Relaxed structures: Rb2AsBr5

In Rb2AsBr5, every Br atom was replaced by Cl or I. Each began in the structure of Rb2AsBr5, and the atoms and the lattice relaxed within its symmetry.

Rb2AsBr5 (I4mm), relaxed in r2SCAN+D4 (our DFT code):
{"group": "I4mm", "cell": {"a": 7.859, "c": 9.344}, "sites": [["As", "2a", 0, 0, 0.7621], ["Br", "2a", 0, 0, 0.0134], ["Br", "8c", 0.2391, 0.2391, 0.7503], ["Rb", "4b", 0, 0.5, 0.0007]]}

Rb2AsBr5 (I4mm), relaxed in LDA (CP2K):
{"group": "I4mm", "cell": {"a": 7.623, "c": 9.161}, "sites": [["As", "2a", 0, 0, 0.7608], ["Br", "2a", 0, 0, 0.0196], ["Br", "8c", 0.2436, 0.2436, 0.7496], ["Rb", "4b", 0, 0.5, 0.4996]]}

Rb2AsCl5 (I4mm), relaxed in r2SCAN+D4 (our DFT code):
{"group": "I4mm", "cell": {"a": 7.45, "c": 8.832}, "sites": [["As", "2a", 0, 0, 0.7563], ["Cl", "2a", 0, 0, 0.0044], ["Cl", "8c", 0.237, 0.237, 0.7529], ["Rb", "4b", 0, 0.5, 0.0028]]}

Rb2AsCl5 (I4mm), relaxed in LDA (CP2K):
{"group": "I4mm", "cell": {"a": 7.191, "c": 8.657}, "sites": [["As", "2a", 0, 0, 0.7556], ["Cl", "2a", 0, 0, 0.0107], ["Cl", "8c", 0.2426, 0.2426, 0.7521], ["Rb", "4b", 0, 0.5, 0.0017]]}

Rb2AsI5 (I4mm), relaxed in PBEsol (our DFT code):
{"group": "I4mm", "cell": {"a": 8.423, "c": 10.005}, "sites": [["As", "2a", 0, 0, 0.7709], ["I", "2a", 0, 0, 0.0277], ["I", "8c", 0.2386, 0.2386, 0.7462], ["Rb", "4b", 0, 0.5, 0.4974]]}

Rb2AsI5 (I4mm), relaxed in LDA (CP2K):
{"group": "I4mm", "cell": {"a": 8.321, "c": 9.758}, "sites": [["As", "2a", 0, 0, 0.7684], ["I", "2a", 0, 0, 0.0321], ["I", "8c", 0.2408, 0.2408, 0.746], ["Rb", "4b", 0, 0.5, 0.4968]]}

Rb2AsCl5 (I4mm), held on the lattice of Rb2AsBr5, relaxed in r2SCAN (our DFT code):
{"group": "I4mm", "cell": {"a": 7.919, "c": 9.426}, "sites": [["As", "2a", 0, 0, 0.7617], ["Cl", "2a", 0, 0, 0.9957], ["Cl", "8c", 0.2244, 0.2244, 0.7524], ["Rb", "4b", 0, 0.5, 0.0056]]}

Rb2AsCl5 (I4mm), held on the lattice of Rb2AsBr5, relaxed in PBEsol (our DFT code):
{"group": "I4mm", "cell": {"a": 7.81, "c": 9.334}, "sites": [["As", "2a", 0, 0, 0.7621], ["Cl", "2a", 0, 0, 0.9994], ["Cl", "8c", 0.2256, 0.2256, 0.7518], ["Rb", "4b", 0, 0.5, 0.0046]]}

Rb2AsCl5 (I4mm), held on the lattice of Rb2AsBr5, relaxed in LDA (CP2K):
{"group": "I4mm", "cell": {"a": 7.623, "c": 9.162}, "sites": [["As", "2a", 0, 0, 0.7623], ["Cl", "2a", 0, 0, 0.0053], ["Cl", "8c", 0.2302, 0.2302, 0.751], ["Rb", "4b", 0, 0.5, 0.0032]]}
